Relaxed structures: W3MoS5Te3

In W3MoS5Te3, one Te atom in 9 (site 1 of 3) was replaced by Se, Sb or Bi. All runs used one cell of 36 atoms, in which the atoms and the lattice relaxed.

W3MoS5Te3 (P3m1), relaxed in r2SCAN+rVV10+SOC:
{"group": "P3m1", "cell": {"a": 3.293, "c": 26.325}, "sites": [["Mo", "1a", 0, 0, 0.6215], ["S", "1a", 0, 0, 0.3075], ["S", "1a", 0, 0, 0.4232], ["S", "1a", 0, 0, 0.819], ["S", "1b", "1/3", "2/3", 0.0742], ["S", "1b", "1/3", "2/3", 0.1896], ["Te", "1a", 0, 0, 0.9487], ["Te", "1b", "1/3", "2/3", 0.5495], ["Te", "1b", "1/3", "2/3", 0.6937], ["W", "1a", 0, 0, 0.1319], ["W", "1b", "1/3", "2/3", 0.3653], ["W", "1b", "1/3", "2/3", 0.8757]]}

Se substituting for Te (site 1 of 3) in W3MoS5Te3 (P3m1), 1 in 9, relaxed in r2SCAN+rVV10:
{"group": "P31m", "cell": {"a": 5.688, "c": 26.304}, "sites": [["Mo", "3c", 0, 0.6702, 0.377], ["S", "1a", 0, 0, 0.8101], ["S", "1a", 0, 0, 0.9259], ["S", "2b", "1/3", "2/3", 0.8101], ["S", "2b", "1/3", "2/3", 0.9259], ["S", "3c", 0, 0.6665, 0.576], ["S", "3c", 0, 0.6667, 0.692], ["S", "3c", 0, 0.6673, 0.1822], ["Se", "1a", 0, 0, 0.314], ["Te", "1a", 0, 0, 0.4506], ["Te", "2b", "1/3", "2/3", 0.3049], ["Te", "2b", "1/3", "2/3", 0.4489], ["Te", "3c", 0, 0.6665, 0.0521], ["W", "1a", 0, 0, 0.1251], ["W", "1a", 0, 0, 0.634], ["W", "2b", "1/3", "2/3", 0.1253], ["W", "2b", "1/3", "2/3", 0.6341], ["W", "3c", 0, 0.6667, 0.868]]}

Se substituting for Te (site 1 of 3) in W3MoS5Te3 (P3m1), 1 in 9, relaxed in rVV10:
{"group": "P31m", "cell": {"a": 5.775, "c": 26.316}, "sites": [["Mo", "3c", 0, 0.3298, 0.6229], ["S", "1a", 0, 0, 0.0737], ["S", "1a", 0, 0, 0.1909], ["S", "2b", "1/3", "2/3", 0.0737], ["S", "2b", "1/3", "2/3", 0.1909], ["S", "3c", 0, 0.3326, 0.8172], ["S", "3c", 0, 0.3333, 0.3068], ["S", "3c", 0, 0.3335, 0.4242], ["Se", "1a", 0, 0, 0.6872], ["Te", "1a", 0, 0, 0.5481], ["Te", "2b", "1/3", "2/3", 0.5499], ["Te", "2b", "1/3", "2/3", 0.6963], ["Te", "3c", 0, 0.3335, 0.9492], ["W", "1a", 0, 0, 0.3655], ["W", "1a", 0, 0, 0.8749], ["W", "2b", "1/3", "2/3", 0.3654], ["W", "2b", "1/3", "2/3", 0.8748], ["W", "3c", 0, 0.3333, 0.1323]]}

Se substituting for Te (site 1 of 3) in W3MoS5Te3 (P3m1), 1 in 9, relaxed in r2SCAN+rVV10+SOC:
{"group": "P31m", "cell": {"a": 5.688, "c": 26.294}, "sites": [["Mo", "3c", 0, 0.6703, 0.3771], ["S", "1a", 0, 0, 0.8101], ["S", "1a", 0, 0, 0.926], ["S", "2b", "1/3", "2/3", 0.8101], ["S", "2b", "1/3", "2/3", 0.926], ["S", "3c", 0, 0.6665, 0.5759], ["S", "3c", 0, 0.6667, 0.692], ["S", "3c", 0, 0.6673, 0.1822], ["Se", "1a", 0, 0, 0.3139], ["Te", "1a", 0, 0, 0.4507], ["Te", "2b", "1/3", "2/3", 0.3049], ["Te", "2b", "1/3", "2/3", 0.449], ["Te", "3c", 0, 0.6665, 0.052], ["W", "1a", 0, 0, 0.1251], ["W", "1a", 0, 0, 0.634], ["W", "2b", "1/3", "2/3", 0.1252], ["W", "2b", "1/3", "2/3", 0.634], ["W", "3c", 0, 0.6667, 0.8681]]}

Sb substituting for Te (site 1 of 3) in W3MoS5Te3 (P3m1), 1 in 9, relaxed in r2SCAN+rVV10:
{"group": "P31m", "cell": {"a": 5.679, "c": 26.492}, "sites": [["Mo", "3c", 0, 0.34, 0.6204], ["S", "1a", 0, 0, 0.0746], ["S", "1a", 0, 0, 0.1897], ["S", "2b", "1/3", "2/3", 0.0746], ["S", "2b", "1/3", "2/3", 0.1897], ["S", "3c", 0, 0.3332, 0.4223], ["S", "3c", 0, 0.3334, 0.307], ["S", "3c", 0, 0.3334, 0.8201], ["Sb", "1a", 0, 0, 0.6959], ["Te", "1a", 0, 0, 0.5503], ["Te", "2b", "1/3", "2/3", 0.5477], ["Te", "2b", "1/3", "2/3", 0.6939], ["Te", "3c", 0, 0.3333, 0.9494], ["W", "1a", 0, 0, 0.3646], ["W", "1a", 0, 0, 0.8766], ["W", "2b", "1/3", "2/3", 0.3646], ["W", "2b", "1/3", "2/3", 0.8767], ["W", "3c", 0, 0.3333, 0.1321]]}

Sb substituting for Te (site 1 of 3) in W3MoS5Te3 (P3m1), 1 in 9, relaxed in rVV10:
{"group": "P31m", "cell": {"a": 5.766, "c": 26.522}, "sites": [["Mo", "3c", 0, 0.3403, 0.6202], ["S", "1a", 0, 0, 0.0743], ["S", "1a", 0, 0, 0.1907], ["S", "2b", "1/3", "2/3", 0.0743], ["S", "2b", "1/3", "2/3", 0.1907], ["S", "3c", 0, 0.3332, 0.4225], ["S", "3c", 0, 0.3333, 0.8195], ["S", "3c", 0, 0.3334, 0.3058], ["Sb", "1a", 0, 0, 0.697], ["Te", "1a", 0, 0, 0.549], ["Te", "2b", "1/3", "2/3", 0.5462], ["Te", "2b", "1/3", "2/3", 0.6949], ["Te", "3c", 0, 0.3333, 0.9508], ["W", "1a", 0, 0, 0.3641], ["W", "1a", 0, 0, 0.8768], ["W", "2b", "1/3", "2/3", 0.3641], ["W", "2b", "1/3", "2/3", 0.8768], ["W", "3c", 0, 0.3333, 0.1325]]}

Sb substituting for Te (site 1 of 3) in W3MoS5Te3 (P3m1), 1 in 9, relaxed in r2SCAN+rVV10+SOC:
{"group": "P31m", "cell": {"a": 5.678, "c": 26.479}, "sites": [["Mo", "3c", 0, 0.6621, 0.3796], ["S", "1a", 0, 0, 0.8104], ["S", "1a", 0, 0, 0.9255], ["S", "2b", "1/3", "2/3", 0.8104], ["S", "2b", "1/3", "2/3", 0.9255], ["S", "3c", 0, 0.6666, 0.1799], ["S", "3c", 0, 0.6666, 0.693], ["S", "3c", 0, 0.6668, 0.5777], ["Sb", "1a", 0, 0, 0.3037], ["Te", "1a", 0, 0, 0.4503], ["Te", "2b", "1/3", "2/3", 0.3062], ["Te", "2b", "1/3", "2/3", 0.4522], ["Te", "3c", 0, 0.6667, 0.0504], ["W", "1a", 0, 0, 0.1233], ["W", "1a", 0, 0, 0.6354], ["W", "2b", "1/3", "2/3", 0.1233], ["W", "2b", "1/3", "2/3", 0.6354], ["W", "3c", 0, 0.6667, 0.8679]]}

Bi substituting for Te (site 1 of 3) in W3MoS5Te3 (P3m1), 1 in 9, relaxed in r2SCAN+rVV10:
{"group": "P31m", "cell": {"a": 5.686, "c": 26.518}, "sites": [["Bi", "1a", 0, 0, 0.701], ["Mo", "3c", 0, 0.3378, 0.6194], ["S", "1a", 0, 0, 0.0748], ["S", "1a", 0, 0, 0.1896], ["S", "2b", "1/3", "2/3", 0.0748], ["S", "2b", "1/3", "2/3", 0.1896], ["S", "3c", 0, 0.3332, 0.4218], ["S", "3c", 0, 0.3334, 0.3067], ["S", "3c", 0, 0.3337, 0.8209], ["Te", "1a", 0, 0, 0.5492], ["Te", "2b", "1/3", "2/3", 0.5474], ["Te", "2b", "1/3", "2/3", 0.6923], ["Te", "3c", 0, 0.3332, 0.95], ["W", "1a", 0, 0, 0.3642], ["W", "1a", 0, 0, 0.8773], ["W", "2b", "1/3", "2/3", 0.3642], ["W", "2b", "1/3", "2/3", 0.8774], ["W", "3c", 0, 0.3333, 0.1321]]}

Bi substituting for Te (site 1 of 3) in W3MoS5Te3 (P3m1), 1 in 9, relaxed in rVV10:
{"group": "P31m", "cell": {"a": 5.773, "c": 26.549}, "sites": [["Bi", "1a", 0, 0, 0.7024], ["Mo", "3c", 0, 0.3372, 0.619], ["S", "1a", 0, 0, 0.0745], ["S", "1a", 0, 0, 0.1906], ["S", "2b", "1/3", "2/3", 0.0745], ["S", "2b", "1/3", "2/3", 0.1906], ["S", "3c", 0, 0.3332, 0.4219], ["S", "3c", 0, 0.3334, 0.3055], ["S", "3c", 0, 0.3337, 0.8205], ["Te", "1a", 0, 0, 0.5475], ["Te", "2b", "1/3", "2/3", 0.5458], ["Te", "2b", "1/3", "2/3", 0.6931], ["Te", "3c", 0, 0.3333, 0.9515], ["W", "1a", 0, 0, 0.3637], ["W", "1a", 0, 0, 0.8776], ["W", "2b", "1/3", "2/3", 0.3637], ["W", "2b", "1/3", "2/3", 0.8777], ["W", "3c", 0, 0.3333, 0.1326]]}

Bi substituting for Te (site 1 of 3) in W3MoS5Te3 (P3m1), 1 in 9, relaxed in r2SCAN+rVV10+SOC:
{"group": "P31m", "cell": {"a": 5.686, "c": 26.504}, "sites": [["Bi", "1a", 0, 0, 0.7019], ["Mo", "3c", 0, 0.3351, 0.6192], ["S", "1a", 0, 0, 0.0747], ["S", "1a", 0, 0, 0.1896], ["S", "2b", "1/3", "2/3", 0.0747], ["S", "2b", "1/3", "2/3", 0.1896], ["S", "3c", 0, 0.3333, 0.4219], ["S", "3c", 0, 0.3333, 0.3067], ["S", "3c", 0, 0.3338, 0.8209], ["Te", "1a", 0, 0, 0.5482], ["Te", "2b", "1/3", "2/3", 0.5475], ["Te", "2b", "1/3", "2/3", 0.6918], ["Te", "3c", 0, 0.3332, 0.9502], ["W", "1a", 0, 0, 0.3642], ["W", "1a", 0, 0, 0.8774], ["W", "2b", "1/3", "2/3", 0.3642], ["W", "2b", "1/3", "2/3", 0.8775], ["W", "3c", 0, 0.3333, 0.1322]]}
